Relaxed structures from a DFT study of Br on O's site in HfO2 (P21/c)

They can include metastable forms and reference structures, such as a clean host or a free molecule. Learned potentials proposed many of the starting structures, and made any amorphous part.

A periodic cell (BrHf24O47, charge +1), relaxed in r2SCAN:
72
Lattice="5.9776 -5.1817 -5.2301 5.9776 5.1817 -5.2301 3.3847 0 10.4407" pbc="T T T"
O 8.459 0.865 -7.021
Hf 10.184 -0.225 -6.769
Hf 7.33 2.445 -6.398
Hf 7.264 -2.758 -6.292
O 9.016 -1.755 -6.056
O 6.199 -1.164 -5.196
O 10.845 1.187 -5.247
O 11.34 -1.286 -5.114
O 6.223 3.973 -5.136
O 8.102 1.888 -4.503
O 7.999 -3.423 -4.392
Hf 9.745 -2.379 -4.158
Hf 6.996 0.439 -3.899
Hf 11.924 0.113 -3.606
O 8.665 -0.759 -3.521
O 5.332 1.327 -2.796
O 5.249 -3.944 -2.715
O 10.402 1.353 -2.711
Br 6.112 -1.437 -2.522
O 10.863 -1.349 -2.477
O 5.786 3.826 -2.514
O 7.654 0.937 -1.907
O 7.616 -4.41 -1.766
O 2.447 0.901 -1.803
O 12.679 0.802 -1.739
Hf 9.282 -0.223 -1.529
Hf 14.435 -0.218 -1.542
Hf 4.094 -0.105 -1.497
Hf 11.488 2.344 -1.128
Hf 6.441 2.38 -1.116
Hf 6.554 -3.095 -0.792
O 3.08 -1.675 -0.832
O 8.166 3.452 -0.823
O 8.184 -1.784 -0.747
O 9.939 1.222 -0.136
O 4.852 1.274 -0.134
O 10.489 -1.275 0.12
O 5.382 -1.257 0.162
O 7.185 1.691 0.757
O 12.203 1.728 0.791
O 7.246 -3.557 0.996
Hf 8.954 -2.362 1.135
Hf 3.848 -2.309 1.098
Hf 8.881 2.796 1.056
Hf 0.866 0.212 1.537
Hf 6.019 0.222 1.519
Hf 11.092 0.186 1.513
O 7.743 -0.86 1.796
O 12.821 -0.87 1.79
O 2.635 -0.834 1.793
O 7.692 4.252 1.836
O 9.553 -3.844 2.509
O 4.436 1.336 2.491
O 9.545 1.343 2.461
O 4.941 -1.333 2.734
O 10.046 -1.324 2.705
O 10.043 3.873 2.681
O 6.742 0.87 3.418
Hf 3.394 -0.238 3.696
Hf 8.465 -0.178 3.667
Hf 5.57 2.368 4.149
O 7.267 -1.755 4.338
O 7.291 3.447 4.409
O 9.158 1.352 5.026
O 9.083 -3.901 5.1
O 4.008 1.234 5.122
O 4.496 -1.278 5.324
O 6.319 1.718 6.031
Hf 7.904 -2.45 6.147
Hf 8.022 2.825 6.285
Hf 5.134 0.208 6.723
O 6.888 -0.853 7.012

A periodic cell (BrHf24O47, charge -1), relaxed in r2SCAN:
72
Lattice="5.9776 -5.1817 -5.2301 5.9776 5.1817 -5.2301 3.3847 0 10.4407" pbc="T T T"
O 8.461 0.849 -7.052
Hf 10.19 -0.227 -6.78
Hf 7.354 2.426 -6.375
Hf 7.305 -2.795 -6.315
O 9.034 -1.769 -6.069
O 6.185 -1.183 -5.262
O 10.852 1.183 -5.264
O 11.354 -1.288 -5.123
O 6.247 3.972 -5.138
O 8.156 1.82 -4.544
O 8.011 -3.417 -4.4
Hf 9.752 -2.365 -4.159
Hf 6.889 0.512 -3.804
Hf 11.92 0.13 -3.622
O 8.754 -0.709 -3.536
O 5.216 -3.971 -2.741
Br 6.228 -1.531 -2.661
O 5.117 1.397 -2.666
O 10.401 1.369 -2.712
O 10.917 -1.356 -2.48
O 5.819 3.878 -2.507
O 7.604 0.895 -1.864
O 7.603 -4.402 -1.751
O 2.465 0.836 -1.793
O 12.684 0.804 -1.748
Hf 4.23 -0.184 -1.561
Hf 9.294 -0.223 -1.564
Hf 14.448 -0.235 -1.552
Hf 6.406 2.381 -1.125
Hf 11.479 2.353 -1.144
Hf 6.522 -3.046 -0.794
O 3.056 -1.68 -0.825
O 8.175 3.436 -0.83
O 8.192 -1.761 -0.742
O 4.856 1.25 -0.088
O 9.938 1.221 -0.147
O 5.405 -1.263 0.138
O 10.511 -1.281 0.102
O 7.188 1.704 0.775
O 12.203 1.729 0.768
O 7.236 -3.528 0.995
Hf 8.887 2.792 1.05
Hf 8.965 -2.363 1.118
Hf 3.812 -2.304 1.062
Hf 0.86 0.221 1.546
Hf 6.013 0.23 1.512
Hf 11.115 0.176 1.497
O 7.749 -0.861 1.782
O 12.84 -0.873 1.774
O 2.63 -0.825 1.802
O 7.705 4.275 1.811
O 9.553 1.319 2.445
O 9.555 -3.852 2.505
O 4.43 1.344 2.511
O 4.935 -1.316 2.717
O 10.065 -1.345 2.672
O 10.041 3.844 2.675
O 6.752 0.863 3.404
Hf 3.382 -0.233 3.699
Hf 8.488 -0.193 3.655
Hf 5.596 2.359 4.156
O 7.239 -1.751 4.317
O 7.31 3.446 4.392
O 9.124 1.341 5.016
O 9.095 -3.917 5.086
O 4.01 1.235 5.127
O 4.501 -1.277 5.319
O 6.346 1.692 6.01
Hf 7.926 -2.454 6.116
Hf 8.089 2.807 6.296
Hf 5.171 0.211 6.753
O 6.916 -0.871 6.985

A periodic cell (BrHf24O47, atomic moments summing to 0.7 μB), relaxed in r2SCAN:
72
Lattice="5.9776 -5.1817 -5.2301 5.9776 5.1817 -5.2301 3.3847 0 10.4407" pbc="T T T"
O 8.453 0.866 -7.011
Hf 10.201 -0.22 -6.755
Hf 7.322 2.441 -6.384
Hf 7.275 -2.764 -6.306
O 9.008 -1.751 -6.065
O 6.199 -1.168 -5.201
O 10.701 1.247 -5.242
O 11.299 -1.325 -5.13
O 6.21 3.979 -5.14
O 8.047 1.908 -4.466
O 8.005 -3.43 -4.426
Hf 9.745 -2.374 -4.156
Hf 6.981 0.419 -3.879
Hf 11.941 0.139 -3.679
O 8.66 -0.758 -3.524
O 5.322 1.316 -2.789
O 5.231 -3.995 -2.743
O 10.397 1.351 -2.7
Br 6.119 -1.51 -2.488
O 10.865 -1.36 -2.496
O 5.801 3.817 -2.514
O 7.646 0.916 -1.886
O 7.689 -4.341 -1.841
O 2.459 0.888 -1.807
O 12.675 0.787 -1.725
Hf 14.424 -0.214 -1.555
Hf 9.299 -0.236 -1.534
Hf 4.108 -0.128 -1.491
Hf 11.489 2.329 -1.139
Hf 6.441 2.378 -1.114
O 3.06 -1.674 -0.829
O 8.169 3.452 -0.833
Hf 6.556 -3.178 -0.713
O 8.227 -1.797 -0.736
O 9.936 1.223 -0.13
O 4.852 1.259 -0.136
O 10.526 -1.261 0.118
O 5.369 -1.256 0.17
O 7.176 1.716 0.77
O 12.205 1.73 0.791
O 7.21 -3.413 1.124
Hf 3.841 -2.322 1.098
Hf 8.964 -2.339 1.132
Hf 8.889 2.801 1.052
Hf 0.878 0.218 1.533
Hf 6.02 0.219 1.513
Hf 11.101 0.192 1.523
O 12.82 -0.88 1.793
O 2.633 -0.831 1.787
O 7.771 -0.807 1.788
O 7.717 4.279 1.81
O 9.567 -3.844 2.499
O 4.45 1.33 2.48
O 9.544 1.35 2.468
O 4.946 -1.335 2.729
O 10.05 -1.318 2.704
O 10.05 3.869 2.681
O 6.737 0.862 3.428
Hf 3.392 -0.232 3.678
Hf 8.464 -0.177 3.671
Hf 5.567 2.373 4.138
O 7.271 -1.761 4.335
O 7.302 3.431 4.398
O 9.149 1.341 5.037
O 9.085 -3.893 5.083
O 4.011 1.238 5.12
O 4.502 -1.278 5.322
O 6.321 1.717 6.028
Hf 7.914 -2.458 6.143
Hf 8.024 2.826 6.286
Hf 5.141 0.205 6.718
O 6.89 -0.864 7.008

A periodic cell (BrHf24O47, charge +1), relaxed in r2SCAN:
72
Lattice="5.9776 -5.1817 -5.2301 5.9776 5.1817 -5.2301 3.3847 0 10.4407" pbc="T T T"
O 8.483 0.862 -7.041
Hf 10.197 -0.205 -6.783
Hf 7.273 -2.772 -6.308
Hf 7.313 2.373 -6.346
O 9.011 -1.715 -6.047
O 10.772 1.324 -5.348
O 11.314 -1.233 -5.151
O 6.234 3.921 -5.169
O 6.219 -1.257 -5.102
O 8.022 -3.461 -4.376
O 7.997 1.765 -4.399
Hf 9.76 -2.366 -4.167
Hf 9.712 2.797 -4.129
Hf 6.862 0.215 -3.713
Hf 11.978 0.238 -3.739
O 8.585 -0.857 -3.443
O 5.35 -3.808 -2.764
O 5.293 1.347 -2.745
O 10.38 1.303 -2.726
O 5.78 3.81 -2.574
O 5.736 -1.26 -2.505
O 10.9 -1.349 -2.536
O 7.567 0.794 -1.779
O 12.698 0.75 -1.805
O 2.452 0.894 -1.805
Hf 14.457 -0.232 -1.599
Hf 9.333 -0.227 -1.549
Hf 4.156 -0.125 -1.544
Br 7.365 -4.717 -1.194
Hf 6.482 2.384 -1.131
Hf 6.251 -2.501 -0.988
O 8.387 3.252 -0.937
O 8.13 -1.783 -0.844
O 3.05 -1.715 -0.822
O 10.019 1.207 -0.113
O 4.887 1.316 -0.143
O 10.45 -1.286 0.084
O 5.275 -1.135 0.13
O 12.314 1.704 0.793
O 7.171 1.817 0.808
O 7.005 -3.204 1.028
Hf 8.943 2.79 1.04
Hf 8.855 -2.369 1.097
Hf 0.858 0.164 1.409
Hf 11.116 0.192 1.505
Hf 6.061 0.289 1.5
O 7.802 -0.736 1.73
O 7.774 4.372 1.683
O 12.853 -0.857 1.767
O 2.658 -0.805 1.826
O 9.526 -3.832 2.469
O 4.442 1.309 2.492
O 9.561 1.343 2.48
O 5.071 -1.424 2.66
O 10.032 -1.335 2.715
O 10.057 3.845 2.675
O 6.71 0.829 3.439
Hf 3.706 -0.354 3.688
Hf 8.465 -0.201 3.683
Hf 5.638 -2.899 4.118
Hf 5.574 2.401 4.137
O 7.345 -1.784 4.352
O 7.326 3.417 4.354
O 9.113 -3.949 5.062
O 4.04 1.207 5.1
O 9.12 1.254 5.079
O 4.621 -1.298 5.321
O 6.308 1.753 6.034
Hf 8.019 -2.366 6.295
Hf 8.031 2.792 6.273
Hf 5.139 0.234 6.734
O 6.857 -0.836 6.998

A periodic cell (BrHf24O47, charge -1), relaxed in r2SCAN:
72
Lattice="5.9776 -5.1817 -5.2301 5.9776 5.1817 -5.2301 3.3847 0 10.4407" pbc="T T T"
O 8.51 0.886 -7.056
Hf 10.296 -0.181 -6.758
Hf 7.319 -2.816 -6.358
Hf 7.314 2.355 -6.338
O 9.037 -1.695 -6.056
O 10.625 1.279 -5.244
O 6.25 -1.285 -5.099
O 11.357 -1.298 -5.135
O 6.209 3.923 -5.148
O 8.144 -3.637 -4.677
O 7.975 1.758 -4.43
Hf 9.764 -2.39 -4.205
Hf 9.694 2.796 -4.091
Hf 11.969 0.203 -3.758
Hf 6.859 0.218 -3.702
O 8.572 -0.857 -3.45
O 5.254 -3.832 -2.771
O 5.282 1.333 -2.756
O 10.401 1.321 -2.704
O 5.806 3.809 -2.555
O 5.719 -1.292 -2.457
O 10.899 -1.337 -2.533
Br 8.183 -3.459 -2.111
O 2.515 0.918 -1.929
O 7.645 0.944 -1.888
O 12.736 0.834 -1.844
Hf 14.452 -0.22 -1.578
Hf 4.172 -0.175 -1.535
Hf 9.304 -0.231 -1.537
Hf 6.449 2.373 -1.123
Hf 6.188 -2.732 -0.914
O 3.003 -1.684 -0.791
O 8.178 3.455 -0.787
O 7.945 -1.382 -0.567
O 4.91 1.271 -0.178
O 10.002 1.217 -0.114
O 10.467 -1.306 0.077
O 5.227 -1.212 0.183
O 7.236 1.681 0.76
O 12.311 1.692 0.788
O 7.123 -3.382 0.855
Hf 8.873 -2.329 1.078
Hf 8.917 2.783 1.085
Hf 0.835 0.179 1.463
Hf 6.087 0.208 1.496
Hf 11.145 0.191 1.522
O 12.861 -0.88 1.776
O 7.733 4.308 1.76
O 2.553 -0.887 1.916
O 7.724 -0.92 1.931
O 4.635 1.282 2.417
O 9.535 -3.845 2.462
O 9.565 1.32 2.489
O 4.975 -1.397 2.741
O 10.062 -1.325 2.697
O 10.04 3.846 2.701
O 6.816 0.864 3.427
Hf 3.507 -0.369 3.722
Hf 8.487 -0.242 3.727
Hf 5.612 -2.882 4.14
Hf 5.6 2.361 4.089
O 7.303 -1.743 4.435
O 7.306 3.45 4.372
O 9.101 -3.923 5.075
O 4.06 1.193 5.097
O 9.119 1.243 5.093
O 4.535 -1.328 5.346
O 6.333 1.717 5.984
Hf 8.04 -2.367 6.315
Hf 8.03 2.791 6.278
Hf 5.143 0.22 6.707
O 6.833 -0.882 7.01

A periodic cell (BrHf24O47, atomic moments summing to 0.7 μB), relaxed in r2SCAN:
72
Lattice="5.9776 -5.1817 -5.2301 5.9776 5.1817 -5.2301 3.3847 0 10.4407" pbc="T T T"
O 8.504 0.882 -7.065
Hf 10.237 -0.199 -6.768
Hf 7.302 -2.81 -6.36
Hf 7.312 2.352 -6.347
O 9.019 -1.693 -6.044
O 10.678 1.276 -5.279
O 6.215 3.908 -5.161
O 6.241 -1.292 -5.087
O 11.341 -1.259 -5.136
O 8.14 -3.644 -4.672
O 7.995 1.734 -4.448
Hf 9.761 -2.396 -4.194
Hf 9.687 2.788 -4.097
Hf 6.858 0.219 -3.702
Hf 11.957 0.201 -3.726
O 8.558 -0.885 -3.429
O 5.291 1.356 -2.753
O 5.318 -3.85 -2.746
O 10.401 1.314 -2.713
O 5.715 -1.275 -2.455
O 10.885 -1.345 -2.524
O 5.825 3.864 -2.538
Br 8.127 -3.527 -2.072
O 2.508 0.93 -1.927
O 7.653 0.966 -1.891
O 12.738 0.833 -1.845
Hf 14.449 -0.23 -1.585
Hf 4.16 -0.151 -1.532
Hf 9.295 -0.226 -1.531
Hf 6.458 2.396 -1.127
Hf 6.178 -2.658 -0.908
O 3.007 -1.685 -0.795
O 8.174 3.519 -0.785
O 7.935 -1.383 -0.569
O 4.917 1.298 -0.181
O 10.004 1.223 -0.119
O 10.45 -1.311 0.082
O 5.217 -1.188 0.19
O 7.246 1.694 0.745
O 7.131 -3.43 0.818
O 12.323 1.674 0.793
Hf 8.868 -2.339 1.081
Hf 8.922 2.794 1.084
Hf 0.838 0.167 1.401
Hf 6.099 0.226 1.492
Hf 11.128 0.186 1.511
O 12.85 -0.891 1.789
O 7.715 4.291 1.778
O 2.563 -0.897 1.907
O 7.714 -0.937 1.932
O 4.622 1.275 2.419
O 9.531 -3.847 2.459
O 9.563 1.32 2.481
O 5.001 -1.413 2.734
O 10.055 -1.323 2.702
O 10.04 3.846 2.695
O 6.817 0.871 3.415
Hf 3.57 -0.39 3.719
Hf 8.483 -0.243 3.73
Hf 5.624 -2.885 4.146
Hf 5.604 2.362 4.095
O 7.308 -1.746 4.45
O 7.301 3.457 4.385
O 9.106 -3.936 5.07
O 4.074 1.181 5.09
O 9.122 1.243 5.091
O 4.555 -1.336 5.349
O 6.341 1.712 5.983
Hf 8.031 -2.372 6.327
Hf 8.027 2.792 6.278
Hf 5.147 0.223 6.709
O 6.838 -0.88 7.018

A periodic cell (BrHf24O47, atomic moments summing to 0.8 μB), relaxed in r2SCAN:
72
Lattice="5.9776 -5.1817 -5.2301 5.9776 5.1817 -5.2301 3.3847 0 10.4407" pbc="T T T"
O 8.495 0.855 -7.03
Hf 10.202 -0.229 -6.765
Hf 7.278 -2.787 -6.293
Hf 7.318 2.366 -6.339
O 9.012 -1.726 -6.033
O 10.785 1.308 -5.347
O 6.229 -1.271 -5.095
O 11.31 -1.246 -5.125
O 6.242 3.909 -5.149
O 8.033 -3.48 -4.362
O 8.014 1.749 -4.398
Hf 9.779 -2.382 -4.142
Hf 9.74 2.78 -4.127
Hf 6.873 0.206 -3.706
Hf 11.989 0.235 -3.723
O 8.59 -0.871 -3.434
O 5.373 -3.812 -2.749
O 5.298 1.331 -2.738
O 10.375 1.282 -2.73
O 5.787 3.801 -2.553
O 10.906 -1.353 -2.516
O 5.744 -1.271 -2.505
O 7.57 0.769 -1.779
O 12.689 0.753 -1.791
O 2.457 0.885 -1.792
Hf 14.442 -0.235 -1.579
Hf 9.341 -0.239 -1.537
Hf 4.163 -0.137 -1.54
Br 7.421 -4.716 -1.179
Hf 6.496 2.359 -1.095
Hf 6.265 -2.528 -1.001
O 8.353 3.216 -0.899
O 8.138 -1.793 -0.84
O 3.05 -1.722 -0.818
O 10.016 1.193 -0.102
O 4.868 1.297 -0.126
O 10.459 -1.296 0.097
O 5.289 -1.157 0.1
O 12.32 1.692 0.803
O 7.178 1.784 0.822
O 7.022 -3.218 1.032
Hf 8.933 2.781 1.047
Hf 8.862 -2.375 1.107
Hf 0.874 0.15 1.427
Hf 11.122 0.191 1.511
Hf 6.027 0.264 1.536
O 7.829 -0.738 1.736
O 7.771 4.364 1.71
O 12.861 -0.869 1.781
O 2.672 -0.844 1.833
O 9.521 -3.838 2.491
O 4.43 1.326 2.52
O 9.577 1.338 2.492
O 5.175 -1.435 2.6
O 10.057 -1.344 2.727
O 10.048 3.846 2.702
O 6.72 0.82 3.453
Hf 3.731 -0.416 3.673
Hf 8.47 -0.216 3.681
Hf 5.601 -2.873 4.12
Hf 5.57 2.378 4.151
O 7.349 -1.78 4.371
O 7.331 3.406 4.372
O 9.118 -3.961 5.082
O 4.065 1.194 5.127
O 9.13 1.241 5.088
O 4.646 -1.314 5.361
O 6.327 1.737 6.049
Hf 8.016 -2.374 6.296
Hf 8.039 2.78 6.289
Hf 5.129 0.224 6.742
O 6.86 -0.849 7.009

A periodic cell (BrHf48O95, charge +1), relaxed in r2SCAN:
144
Lattice="-4.249 10.3634 -5.2171 -4.249 -10.3634 -5.2171 -6.8419 0 10.4537" pbc="T T T"
Hf -7.628 0.148 -9.019
O -8.696 -1.374 -7.762
O -6.881 -4.375 -7.011
Hf -10.251 -0.194 -6.75
Br -7.067 0.508 -6.422
Hf -7.987 -2.824 -6.325
Hf -8.237 2.691 -6.177
O -6.109 -1.919 -6.115
O -6.368 3.444 -6.014
O -4.485 -9.137 -5.347
O -4.443 -3.977 -5.312
O -4.429 1.202 -5.33
O -9.666 1.328 -5.309
O -4.493 6.43 -5.339
O -9.123 -1.231 -5.116
O -7.297 -3.425 -4.408
Hf -5.566 -2.379 -4.15
O -7.458 1.973 -4.169
Hf -5.598 -7.543 -4.128
Hf -10.682 -2.344 -4.138
Hf -5.617 2.829 -4.091
Hf -5.579 7.975 -4.136
Hf -3.349 -4.968 -3.683
Hf -8.494 -4.944 -3.716
Hf -3.334 0.231 -3.683
Hf -8.476 0.256 -3.678
Hf -3.353 5.375 -3.704
Hf -8.47 5.464 -3.641
O -6.725 -0.811 -3.483
O -6.771 -6.017 -3.429
O -11.859 -0.85 -3.401
O -6.713 4.421 -3.433
O -4.865 -8.98 -2.742
O -10.055 -3.826 -2.733
O -4.93 -3.817 -2.726
O -10.062 1.349 -2.692
O -4.93 1.346 -2.73
O -4.904 6.51 -2.727
O -4.501 -6.422 -2.471
O -9.546 -1.311 -2.504
O -4.434 -1.317 -2.512
O -4.449 3.841 -2.499
O -9.558 3.867 -2.465
O -7.771 -4.282 -1.82
O -2.618 -4.317 -1.787
O -7.762 0.822 -1.751
O -12.85 0.862 -1.764
O -2.609 0.868 -1.808
O -7.724 6.076 -1.773
Hf -6.09 -5.306 -1.529
Hf -11.122 -0.206 -1.509
Hf -6.01 -0.205 -1.532
Hf -5.997 4.991 -1.522
Hf -8.919 -2.77 -1.087
Hf -3.79 -2.782 -1.096
Hf -8.89 2.391 -1.086
Hf -3.788 2.376 -1.09
Hf -8.902 7.585 -1.063
O -7.181 -6.881 -0.799
O -12.294 -1.735 -0.796
O -7.171 -1.733 -0.831
O -2.057 -1.725 -0.816
O -2.055 3.438 -0.815
O -7.166 3.463 -0.83
O -7.183 8.675 -0.807
O -10.468 -3.917 -0.116
O -5.363 -3.877 -0.119
O -10.456 1.264 -0.096
O -5.355 1.266 -0.122
O -10.453 6.435 -0.094
O -5.334 6.46 -0.127
O -9.972 -6.426 0.12
O -9.979 -1.251 0.1
O -4.867 -1.235 0.102
O -9.982 3.924 0.14
O -4.867 3.94 0.105
O -4.956 -6.326 0.174
O -8.185 -8.621 0.829
O -13.276 -3.465 0.826
O -8.158 -3.452 0.81
O -3.072 -3.409 0.824
O -3.051 1.735 0.805
O -8.146 1.752 0.814
O -8.155 6.923 0.821
O -13.276 1.69 0.892
Hf -6.491 -7.555 1.136
Hf -11.554 -2.401 1.075
Hf -6.432 -2.369 1.075
Hf -11.544 2.783 1.115
Hf -6.422 2.818 1.08
Hf -9.331 -4.963 1.526
Hf -9.277 0.225 1.483
Hf -4.218 0.222 1.521
Hf -9.315 5.397 1.53
O -7.627 -6.049 1.839
O -12.663 -0.853 1.844
O -7.57 -0.835 1.776
O -2.478 -0.838 1.793
O -12.738 4.284 1.84
O -7.596 4.324 1.796
O -10.898 -3.879 2.51
O -5.795 -3.825 2.518
O -10.883 1.271 2.517
O -5.778 1.351 2.495
O -10.897 6.493 2.512
O -10.408 -6.534 2.75
O -10.256 -1.438 2.68
O -5.287 -1.32 2.725
O -10.42 3.815 2.739
O -5.292 3.863 2.72
O -10.405 9.01 2.731
O -8.572 -4.357 3.429
O -8.602 0.836 3.428
O -3.462 0.89 3.415
O -8.587 6.032 3.428
Hf -11.977 -5.413 3.709
Hf -6.854 -5.412 3.731
Hf -11.613 -0.375 3.709
Hf -6.861 -0.216 3.7
Hf -11.984 4.955 3.706
Hf -6.859 4.969 3.694
Hf -4.647 2.385 4.128
Hf -9.757 7.531 4.134
Hf -9.769 -7.99 4.163
Hf -9.694 -2.895 4.164
Hf -9.739 2.376 4.16
O -8.001 -1.758 4.411
O -8.028 3.453 4.411
O -8.043 -6.923 4.457
O -6.214 1.257 5.1
O -5.722 -1.247 5.346
O -10.875 3.91 5.338
O -10.832 9.088 5.319
O -10.844 -6.474 5.378
O -10.724 -1.305 5.352
O -8.997 1.733 6.048
O -8.975 -3.495 6.05
Hf -7.279 -2.38 6.32
Hf -7.283 2.808 6.313
Hf -5.084 0.216 6.757
O -8.46 -0.868 7.023
O -8.467 4.308 7.025
O -6.646 1.328 7.72
Hf -7.734 -0.226 8.902

A periodic cell (BrHf48O95, charge -1), relaxed in r2SCAN:
144
Lattice="-4.249 10.3634 -5.2171 -4.249 -10.3634 -5.2171 -6.8419 0 10.4537" pbc="T T T"
Hf -7.654 0.177 -8.968
O -8.664 -1.373 -7.746
Br -6.298 1.704 -7.289
O -6.853 -4.307 -7.034
Hf -10.151 -0.168 -6.724
Hf -8.034 -2.813 -6.301
Hf -8.294 2.478 -6.12
O -6.3 -1.734 -6.008
O -6.518 3.799 -5.777
O -4.516 -9.108 -5.341
O -4.487 -3.944 -5.326
O -4.427 1.199 -5.32
O -4.488 6.434 -5.335
O -9.82 1.304 -5.227
O -9.089 -1.277 -5.106
O -7.291 -3.459 -4.409
O -7.353 1.823 -4.351
O -7.291 6.893 -4.414
Hf -5.581 -7.526 -4.115
Hf -5.586 -2.371 -4.114
Hf -10.688 -2.344 -4.135
Hf -5.617 2.88 -4.104
Hf -5.586 7.982 -4.124
Hf -3.367 -4.959 -3.681
Hf -8.486 -4.947 -3.687
Hf -8.47 0.237 -3.732
Hf -3.353 0.239 -3.691
Hf -8.467 5.424 -3.651
Hf -3.359 5.394 -3.699
O -6.785 -6.033 -3.403
O -11.874 -0.862 -3.407
O -6.744 -0.844 -3.431
O -6.801 4.298 -3.278
O -4.961 -9.001 -2.756
O -10.051 -3.827 -2.713
O -4.948 -3.82 -2.713
O -10.038 1.35 -2.692
O -4.928 1.359 -2.725
O -4.929 6.502 -2.721
O -9.557 -1.31 -2.493
O -4.443 -1.31 -2.489
O -4.448 3.866 -2.486
O -4.513 -6.457 -2.447
O -9.573 3.864 -2.437
O -2.596 -4.216 -1.86
O -12.808 0.913 -1.88
O -7.752 -4.273 -1.804
O -7.716 0.889 -1.812
O -2.611 0.887 -1.813
O -7.717 6.085 -1.777
Hf -6.061 -5.349 -1.505
Hf -11.124 -0.19 -1.528
Hf -6.012 -0.189 -1.524
Hf -6.009 4.975 -1.481
Hf -8.916 -2.772 -1.076
Hf -3.794 -2.784 -1.088
Hf -8.889 2.379 -1.078
Hf -3.789 2.382 -1.082
Hf -8.871 7.583 -1.059
O -7.208 -6.87 -0.786
O -12.322 -1.68 -0.774
O -7.188 -1.696 -0.8
O -2.081 -1.695 -0.788
O -7.188 3.486 -0.753
O -2.074 3.475 -0.803
O -7.156 8.671 -0.793
O -10.479 -3.899 -0.107
O -5.355 -3.89 -0.116
O -10.436 1.265 -0.129
O -5.349 1.27 -0.114
O -10.459 6.443 -0.096
O -5.351 6.448 -0.097
O -9.993 -6.41 0.12
O -9.994 -1.249 0.121
O -4.868 -1.237 0.124
O -4.865 3.935 0.126
O -4.997 -6.37 0.209
O -9.989 3.921 0.156
O -13.189 1.556 0.596
O -8.22 -8.596 0.82
O -13.272 -3.464 0.81
O -8.153 -3.451 0.805
O -8.112 1.709 0.798
O -3.047 1.738 0.799
O -8.152 6.909 0.825
Hf -11.566 -2.372 1.089
Hf -6.419 -2.372 1.088
Hf -11.557 2.785 1.087
Hf -6.424 2.815 1.103
Hf -6.507 -7.541 1.163
Hf -9.345 -4.946 1.529
Hf -9.26 0.215 1.501
Hf -4.183 0.223 1.546
Hf -9.34 5.396 1.548
O -7.569 -0.881 1.823
O -2.475 -0.865 1.814
O -12.753 4.323 1.82
O -7.618 4.311 1.828
O -7.655 -6.03 1.852
O -12.746 -0.899 1.903
O -10.912 -3.853 2.506
O -5.783 -3.839 2.506
O -10.704 1.291 2.456
O -5.765 1.336 2.5
O -10.893 6.531 2.509
O -10.425 -6.502 2.727
O -10.341 -1.386 2.723
O -5.266 -1.333 2.736
O -5.306 3.86 2.733
O -10.42 9.041 2.74
O -10.426 3.854 2.756
O -8.583 -4.311 3.42
O -8.523 0.862 3.437
O -3.442 0.895 3.417
O -8.585 6.063 3.431
Hf -11.984 -5.403 3.71
Hf -6.869 -5.392 3.733
Hf -11.817 -0.377 3.734
Hf -6.843 -0.225 3.711
Hf -12.029 4.962 3.725
Hf -6.868 4.976 3.704
Hf -9.765 -8.007 4.12
Hf -9.737 2.358 4.134
Hf -4.637 2.371 4.13
Hf -9.77 7.553 4.137
Hf -9.728 -2.852 4.163
O -8.06 -6.876 4.443
O -8.03 -1.731 4.429
O -8.044 3.471 4.424
O -6.222 1.259 5.105
O -5.731 -1.259 5.348
O -10.855 9.096 5.333
O -10.836 -6.46 5.367
O -10.804 -1.307 5.372
O -10.864 3.899 5.355
O -9.002 -3.483 6.024
O -8.993 1.722 6.039
Hf -7.3 -2.376 6.32
Hf -7.295 2.819 6.309
Hf -5.091 0.227 6.737
O -8.485 -0.876 7.04
O -8.488 4.309 7.034
O -6.659 1.337 7.721
Hf -7.748 -0.214 8.919

A periodic cell (BrHf24O47, charge +1), relaxed in HSE06:
72
Lattice="5.9776 -5.1817 -5.2301 5.9776 5.1817 -5.2301 3.3847 0 10.4407" pbc="T T T"
O 8.482 0.863 -7.043
Hf 10.197 -0.204 -6.783
Hf 7.271 -2.77 -6.308
Hf 7.313 2.373 -6.349
O 9.007 -1.713 -6.044
O 10.773 1.325 -5.345
O 11.313 -1.232 -5.153
O 6.234 3.923 -5.172
O 6.216 -1.257 -5.103
O 8.022 -3.459 -4.374
O 7.996 1.768 -4.4
Hf 9.76 -2.364 -4.168
Hf 9.711 2.795 -4.129
Hf 6.861 0.216 -3.712
Hf 11.976 0.238 -3.736
O 8.582 -0.857 -3.439
O 5.359 -3.807 -2.758
O 5.294 1.346 -2.741
O 10.379 1.303 -2.723
O 5.781 3.813 -2.576
O 10.897 -1.35 -2.539
O 5.732 -1.26 -2.502
O 12.696 0.747 -1.804
O 7.563 0.792 -1.778
O 2.45 0.895 -1.805
Hf 14.457 -0.23 -1.6
Hf 9.331 -0.228 -1.548
Hf 4.153 -0.12 -1.543
Br 7.374 -4.711 -1.189
Hf 6.483 2.386 -1.131
Hf 6.253 -2.508 -0.986
O 8.388 3.25 -0.937
O 8.129 -1.789 -0.846
O 3.05 -1.712 -0.819
O 10.022 1.206 -0.112
O 4.888 1.319 -0.141
O 10.446 -1.289 0.083
O 5.275 -1.137 0.123
O 12.315 1.703 0.792
O 7.17 1.818 0.806
O 7.002 -3.201 1.032
Hf 8.944 2.791 1.038
Hf 8.854 -2.372 1.096
Hf 0.86 0.164 1.408
Hf 11.115 0.19 1.504
Hf 6.061 0.288 1.498
O 7.805 -0.734 1.726
O 7.774 4.372 1.685
O 12.853 -0.858 1.768
O 2.66 -0.804 1.828
O 9.527 -3.833 2.47
O 4.443 1.307 2.492
O 9.563 1.343 2.48
O 5.068 -1.42 2.659
O 10.029 -1.334 2.711
O 10.055 3.845 2.672
O 6.708 0.827 3.435
Hf 3.709 -0.355 3.687
Hf 8.464 -0.201 3.681
Hf 5.641 -2.9 4.117
Hf 5.575 2.402 4.136
O 7.348 -1.785 4.353
O 7.327 3.416 4.355
O 9.117 -3.95 5.066
O 4.042 1.205 5.099
O 9.121 1.253 5.08
O 4.622 -1.298 5.315
O 6.309 1.752 6.031
Hf 8.02 -2.37 6.294
Hf 8.033 2.792 6.274
Hf 5.138 0.234 6.734
O 6.859 -0.837 7
